Gd8CoAl3 (P63mc)

The starting structure is that of Ce8CoGa3 (Cmc21), with Ce replaced by Gd, and Ga replaced by Al.

VASP relaxed the atoms and the lattice in PBE+U, with PBE PAW potentials (Al, Co, Gd), a 520 eV cutoff, Gaussian smearing of 0.1 eV, U = 6 eV on Gd f and 3×3×4 k-points along the computed cell's own vectors. The spins are collinear and spin–orbit coupling is left out, so no moment has an orbital part. An atom's moment is the part within a sphere round it, so the atoms' moments needn't add up to the cell's. In a test, such moments on V to Ni lay typically 0.2 to 0.4 μB from measured ordered moments.

Computing times, on virtual CPUs of a shared Intel Xeon server
Method | k-points | Work | Runs | Total CPU time
PBE+U (VASP) | 3×3×4 | 1 cell of 24 atoms, relaxed | 4 | 45 h
A total includes any relaxation, mostly from another method's geometry, and further runs for band edges, spin states, other properties or references, whose cells and meshes can differ.

The PBE+U formation energy is against the pure elements, each relaxed by the same method, and has no fitted corrections. In a test on known compounds, such values lay typically 0.05 eV per atom from measured enthalpies, and over 0.18 in one case of ten. It doesn't show whether the crystal is stable against other compounds.

The crystal is hexagonal, P63mc (No. 186), with a = 10.383 Å, c = 6.883 Å. These and the sites are of the conventional cell, and the computed one has 24 atoms.

Element | Site | Position | Spin moment in PBE+U (μB)
Al | 6c | 0.1634, 0.3267, 0.0298 | −0.04
Co | 2b | 2/3, 1/3, 0.0648 | −0.85
Gd | 6c | 0.1741, 0.3482, 0.4979 | 6.98
Gd | 2b | 1/3, 2/3, 0.1710 | 6.98
Gd | 6c | 0.5329, 0.0657, 0.2905 | 6.99
Gd | 2a | 0, 0, 0.2726 | 7.02

Property | Method and value
Net spin moment of the 24-atom cell | PBE+U gives 116.11 μB
Formation energy | PBE+U gives −0.215 eV/atom
Volume | PBE+U gives 26.78 Å³ per atom

In PBE+U the state given has antiparallel spins that don't cancel, and no gap or one of under 0.1 eV. Its spins started with sizes of 2.5 μB on Co and 7 μB on Gd. The crystal was first relaxed from a start with the spin of Gd opposed to those of the 3d metals, and one other pattern of signs was then tried at that geometry. That ended with much the same moments as the first. An order that wasn't tried may lie lower. The relaxation kept the symmetry of the atoms and their starting spins. Any distortions of under 0.02 Å were then averaged out. The crystal started in the space group Cmc21 and ended in P63mc.